Relaxed structures: Y6CoBi2

In Y6CoBi2, a fraction x of the Bi atoms was replaced by Sb. Every composition used one cell of 9 atoms with 2 of these sites, and the atoms and the lattice relaxed.

Y6CoBi2 (P-62m), relaxed in r2SCAN (VASP):
{"group": "P-62m", "cell": {"a": 8.37, "c": 4.131}, "sites": [["Bi", "2d", "1/3", "2/3", 0.5], ["Co", "1a", 0, 0, 0], ["Y", "3f", 0, 0.3953, 0], ["Y", "3g", 0, 0.7683, 0.5]]}

Y6CoBi2 (P-62m), relaxed in PBEsol (VASP):
{"group": "P-62m", "cell": {"a": 8.28, "c": 4.037}, "sites": [["Bi", "2d", "1/3", "2/3", 0.5], ["Co", "1a", 0, 0, 0], ["Y", "3f", 0, 0.3962, 0], ["Y", "3g", 0, 0.7679, 0.5]]}

Y6CoBi2 (P-62m), relaxed in SOGGA11 (VASP):
{"group": "P-62m", "cell": {"a": 8.465, "c": 4.2}, "sites": [["Bi", "2d", "1/3", "2/3", 0.5], ["Co", "1a", 0, 0, 0], ["Y", "3f", 0, 0.398, 0], ["Y", "3g", 0, 0.7688, 0.5]]}

Y6CoBiSb (P-6), relaxed in PBEsol (VASP):
{"group": "P-6", "cell": {"a": 8.221, "c": 4.022}, "sites": [["Bi", "1f", "2/3", "1/3", 0.5], ["Co", "1a", 0, 0, 0], ["Sb", "1d", "1/3", "2/3", 0.5], ["Y", "3j", 0.0074, 0.4026, 0], ["Y", "3k", 0.0008, 0.7666, 0.5]]}

Y6CoBiSb (P-6), relaxed in SOGGA11 (VASP):
{"group": "P-6", "cell": {"a": 8.416, "c": 4.192}, "sites": [["Bi", "1f", "2/3", "1/3", 0.5], ["Co", "1a", 0, 0, 0], ["Sb", "1d", "1/3", "2/3", 0.5], ["Y", "3j", 0.0064, 0.4029, 0], ["Y", "3k", 0.0002, 0.7676, 0.5]]}

Y6CoSb2 (P-62m), relaxed in PBEsol (VASP):
{"group": "P-62m", "cell": {"a": 8.159, "c": 4.009}, "sites": [["Co", "1a", 0, 0, 0], ["Sb", "2d", "1/3", "2/3", 0.5], ["Y", "3f", 0, 0.4011, 0], ["Y", "3g", 0, 0.7644, 0.5]]}

Y6CoSb2 (P-62m), relaxed in SOGGA11 (VASP):
{"group": "P-62m", "cell": {"a": 8.365, "c": 4.187}, "sites": [["Co", "1a", 0, 0, 0], ["Sb", "2d", "1/3", "2/3", 0.5], ["Y", "3f", 0, 0.401, 0], ["Y", "3g", 0, 0.7662, 0.5]]}
